Crystal record: In8N4P2SbAs (Cm)

In8N4P2SbAs was derived from In4N2PAs (R3m; itself made from InP by substitution) by replacing 50% of the As by Sb in an ordered pattern.

The DFT code relaxed the cell in PBEsol, with the DFT code's soft PAW datasets, plane waves to 420 eV, Gaussian smearing of 0.1 eV. That geometry also served for the hybrid HSE06. A copy was also relaxed with the machine-learned potential PET-OMAD-S.

Computing times, on virtual CPUs of a shared Intel Xeon server
Method | k-points | One run
PBEsol | 8×5×8 | 3.1 min on 4 CPUs
r2SCAN | 8×5×8 | 4 min on 2 CPUs
HSE06 | 8×5×8 | 3.6 min on 16 CPUs
PET-OMAD-S | n/a | under 1 s on 1 CPU
One run is the wall time to compute the 16-atom cell from scratch, at fixed geometry with those k-points, plus any analysis of its bands, orbitals and charges, which differs between methods.

The formation energy's elemental references include orthorhombic P. HSE06 tends to make a metal's bands too wide and its moments too large, so a GGA is often nearer to measurement. The density of states is a broadened average over interpolated bands, and can be 20% or more from the value at the Fermi level itself.

data_In8N4P2SbAs
_symmetry_space_group_name_H-M 'Cm'
_symmetry_Int_Tables_number 8
_cell_length_a 26.472
_cell_length_b 3.837
_cell_length_c 6.695
_cell_angle_alpha 90
_cell_angle_beta 94.99
_cell_angle_gamma 90
loop_
_atom_site_label
_atom_site_fract_x
_atom_site_fract_y
_atom_site_fract_z
N1 0.8965 0 0.966
N2 0.3991 0 0.4648
N3 0.2931 0 0.1001
N4 0.7947 0 0.5954
P1 0.5186 0 0.8406
P2 0.0221 0 0.3369
Sb1 0.169 0 0.7243
As1 0.6676 0 0.2224
In1 0.978 0 0.9957
In2 0.481 0 0.4897
In3 0.3759 0 0.1276
In4 0.8773 0 0.623
In5 0.2766 0 0.7592
In6 0.772 0 0.257
In7 0.6121 0 0.8888
In8 0.1166 0 0.3585

At 0 K, r2SCAN in a DFT program finds no imaginary vibration at the zone centre, though PET-OMAD-S finds a vibration that is very soft or unstable. In PBEsol it is unstable against its elements.

Property | PBEsol | HSE06 | PET-OMAD-S
Formation energy (eV/atom) | 0.139 | n/a | 0.125
Volume per atom (Å³) | 21.17 | n/a | 21.19
Bulk modulus (GPa) | n/a | n/a | 76
Density of states within 0.4 eV of E_F (states/eV per atom) | 0.14 | 0.10 | n/a

It has no band gap in PBEsol. It has none in HSE06 either.